Relaxed structures: HfSn3Se8

Biaxial strain was applied to HfSn3Se8 in the (001) plane. Positive strain is tensile. Indices refer to the conventional cell of the ordered crystal (I-42m). The atoms and the rest of the lattice relaxed, so that the only stress is the imposed one.

HfSn3Se8 (I-42m), -1.5% biaxial strain in the (001) plane, relaxed in PBEsol (VASP):
{"group": "I-42m", "cell": {"a": 6.298, "c": 14.902}, "sites": [["Hf", "2b", 0, 0, 0.5], ["Se", "8i", 0.2066, 0.2066, 0.344], ["Se", "8i", 0.2453, 0.2453, 0.0903], ["Sn", "2a", 0, 0, 0], ["Sn", "4d", 0, 0.5, 0.25]]}

HfSn3Se8 (I-42m), -0.75% biaxial strain in the (001) plane, relaxed in PBEsol (VASP):
{"group": "I-42m", "cell": {"a": 6.346, "c": 14.762}, "sites": [["Hf", "2b", 0, 0, 0.5], ["Se", "8i", 0.206, 0.206, 0.3441], ["Se", "8i", 0.2455, 0.2455, 0.0906], ["Sn", "2a", 0, 0, 0], ["Sn", "4d", 0, 0.5, 0.25]]}

HfSn3Se8 (I-42m), +0.75% biaxial strain in the (001) plane, relaxed in PBEsol (VASP):
{"group": "I-42m", "cell": {"a": 6.442, "c": 14.528}, "sites": [["Hf", "2b", 0, 0, 0.5], ["Se", "8i", 0.2047, 0.2047, 0.3441], ["Se", "8i", 0.2458, 0.2458, 0.0909], ["Sn", "2a", 0, 0, 0], ["Sn", "4d", 0, 0.5, 0.25]]}

HfSn3Se8 (I-42m), +1.5% biaxial strain in the (001) plane, relaxed in PBEsol (VASP):
{"group": "I-42m", "cell": {"a": 6.49, "c": 14.428}, "sites": [["Hf", "2b", 0, 0, 0.5], ["Se", "8i", 0.2041, 0.2041, 0.344], ["Se", "8i", 0.2461, 0.2461, 0.091], ["Sn", "2a", 0, 0, 0], ["Sn", "4d", 0, 0.5, 0.25]]}

HfSn3Se8 (I-42m), +1.5% biaxial strain in the (001) plane, other dimensions held, relaxed in PBEsol (VASP):
{"group": "I-42m", "cell": {"a": 6.49, "c": 14.639}, "sites": [["Hf", "2b", 0, 0, 0.5], ["Se", "8i", 0.2041, 0.2041, 0.3436], ["Se", "8i", 0.2466, 0.2466, 0.0901], ["Sn", "2a", 0, 0, 0], ["Sn", "4d", 0, 0.5, 0.25]]}
